Relaxed structures: HfZr2TiO8

A uniaxial stress strained HfZr2TiO8 along [100]. Positive strain is tensile. Indices refer to the conventional cell of the ordered crystal (Cm). The atoms and the rest of the lattice relaxed, so that the only stress is the imposed one.

HfZr2TiO8 (Cm), -1.2% uniaxial strain along [100], relaxed in r2SCAN (VASP):
{"group": "Cm", "cell": {"a": 10.954, "b": 3.97, "c": 7.909, "beta": 109.95}, "sites": [["Hf", "2a", 0.2576, 0, 0.8775], ["O", "2a", 0.0382, 0, 0.2625], ["O", "2a", 0.0454, 0, 0.7835], ["O", "2a", 0.198, 0, 0.0932], ["O", "2a", 0.2028, 0, 0.6036], ["O", "2a", 0.2919, 0.5, 0.3916], ["O", "2a", 0.3085, 0.5, 0.9004], ["O", "2a", 0.4513, 0, 0.4818], ["O", "2a", 0.4627, 0, 0.9836], ["Ti", "2a", 0.0018, 0, 0.0004], ["Zr", "2a", 0.2438, 0, 0.3659], ["Zr", "2a", 0.4981, 0.5, 0.5059]]}

HfZr2TiO8 (Cm), -1.2% uniaxial strain along [100], relaxed in PBEsol (GPAW):
{"group": "Cm", "cell": {"a": 10.926, "b": 3.956, "c": 7.891, "beta": 110.06}, "sites": [["Hf", "2a", 0.257, 0, 0.877], ["O", "2a", 0.0383, 0, 0.2635], ["O", "2a", 0.0448, 0, 0.7821], ["O", "2a", 0.1979, 0, 0.0949], ["O", "2a", 0.2018, 0, 0.6014], ["O", "2a", 0.2919, 0.5, 0.3911], ["O", "2a", 0.3093, 0.5, 0.9004], ["O", "2a", 0.4508, 0, 0.482], ["O", "2a", 0.4644, 0, 0.9848], ["Ti", "2a", 0.0025, 0, 0.0013], ["Zr", "2a", 0.244, 0, 0.3668], ["Zr", "2a", 0.4975, 0.5, 0.5047]]}

HfZr2TiO8 (Cm), -2.4% uniaxial strain along [100], relaxed in r2SCAN (VASP):
{"group": "Cm", "cell": {"a": 10.821, "b": 3.978, "c": 7.927, "beta": 109.39}, "sites": [["Hf", "2a", 0.2576, 0, 0.8752], ["O", "2a", 0.037, 0, 0.2633], ["O", "2a", 0.0449, 0, 0.7843], ["O", "2a", 0.1986, 0, 0.0921], ["O", "2a", 0.2039, 0, 0.6024], ["O", "2a", 0.2911, 0.5, 0.3877], ["O", "2a", 0.3077, 0.5, 0.8981], ["O", "2a", 0.452, 0, 0.4858], ["O", "2a", 0.4636, 0, 0.9863], ["Ti", "2a", 0.0018, 0, 0.0028], ["Zr", "2a", 0.2439, 0, 0.3634], ["Zr", "2a", 0.498, 0.5, 0.5086]]}

HfZr2TiO8 (Cm), -2.4% uniaxial strain along [100], relaxed in PBEsol (GPAW):
{"group": "Cm", "cell": {"a": 10.793, "b": 3.965, "c": 7.909, "beta": 109.49}, "sites": [["Hf", "2a", 0.257, 0, 0.8747], ["O", "2a", 0.0371, 0, 0.2643], ["O", "2a", 0.0441, 0, 0.7829], ["O", "2a", 0.1985, 0, 0.0938], ["O", "2a", 0.2029, 0, 0.6002], ["O", "2a", 0.2911, 0.5, 0.3871], ["O", "2a", 0.3085, 0.5, 0.8978], ["O", "2a", 0.4515, 0, 0.4861], ["O", "2a", 0.4653, 0, 0.9877], ["Ti", "2a", 0.0024, 0, 0.0037], ["Zr", "2a", 0.2441, 0, 0.3642], ["Zr", "2a", 0.4974, 0.5, 0.5074]]}

HfZr2TiO8 (Cm), -3.6% uniaxial strain along [100], relaxed in r2SCAN (VASP):
{"group": "Cm", "cell": {"a": 10.688, "b": 3.986, "c": 7.946, "beta": 108.84}, "sites": [["Hf", "2a", 0.2577, 0, 0.8729], ["O", "2a", 0.0359, 0, 0.264], ["O", "2a", 0.0443, 0, 0.7851], ["O", "2a", 0.1992, 0, 0.0911], ["O", "2a", 0.2049, 0, 0.6013], ["O", "2a", 0.2903, 0.5, 0.3848], ["O", "2a", 0.307, 0.5, 0.8961], ["O", "2a", 0.4528, 0, 0.4886], ["O", "2a", 0.4645, 0, 0.9887], ["Ti", "2a", 0.0017, 0, 0.0053], ["Zr", "2a", 0.2441, 0, 0.3608], ["Zr", "2a", 0.4978, 0.5, 0.5113]]}

HfZr2TiO8 (Cm), -3.6% uniaxial strain along [100], relaxed in PBEsol (GPAW):
{"group": "Cm", "cell": {"a": 10.661, "b": 3.973, "c": 7.928, "beta": 108.94}, "sites": [["Hf", "2a", 0.2571, 0, 0.8722], ["O", "2a", 0.036, 0, 0.265], ["O", "2a", 0.0435, 0, 0.7837], ["O", "2a", 0.1991, 0, 0.0927], ["O", "2a", 0.2039, 0, 0.599], ["O", "2a", 0.2904, 0.5, 0.384], ["O", "2a", 0.3077, 0.5, 0.8956], ["O", "2a", 0.4523, 0, 0.489], ["O", "2a", 0.4662, 0, 0.9904], ["Ti", "2a", 0.0023, 0, 0.0064], ["Zr", "2a", 0.2442, 0, 0.3617], ["Zr", "2a", 0.4973, 0.5, 0.5103]]}

HfZr2TiO8 (Cm), -3.6% uniaxial strain along [100], other dimensions held, relaxed in r2SCAN (VASP):
{"group": "Cm", "cell": {"a": 10.688, "b": 3.96, "c": 7.856, "beta": 109.87}, "sites": [["Hf", "2a", 0.2583, 0, 0.8763], ["O", "2a", 0.0346, 0, 0.2616], ["O", "2a", 0.0435, 0, 0.783], ["O", "2a", 0.1999, 0, 0.0934], ["O", "2a", 0.2055, 0, 0.6037], ["O", "2a", 0.289, 0.5, 0.3892], ["O", "2a", 0.3063, 0.5, 0.898], ["O", "2a", 0.4536, 0, 0.4842], ["O", "2a", 0.4661, 0, 0.9865], ["Ti", "2a", 0.0016, 0, 0.0021], ["Zr", "2a", 0.2439, 0, 0.3643], ["Zr", "2a", 0.4977, 0.5, 0.5077]]}

HfZr2TiO8 (Cm), -3.6% uniaxial strain along [100], other dimensions held, relaxed in PBEsol (GPAW):
{"group": "Cm", "cell": {"a": 10.661, "b": 3.947, "c": 7.839, "beta": 110.01}, "sites": [["Hf", "2a", 0.2578, 0, 0.8759], ["O", "2a", 0.0347, 0, 0.2625], ["O", "2a", 0.0426, 0, 0.7816], ["O", "2a", 0.1999, 0, 0.0951], ["O", "2a", 0.2044, 0, 0.6015], ["O", "2a", 0.2889, 0.5, 0.3881], ["O", "2a", 0.307, 0.5, 0.8977], ["O", "2a", 0.4532, 0, 0.485], ["O", "2a", 0.468, 0, 0.9879], ["Ti", "2a", 0.0022, 0, 0.0029], ["Zr", "2a", 0.2441, 0, 0.3652], ["Zr", "2a", 0.4971, 0.5, 0.5065]]}
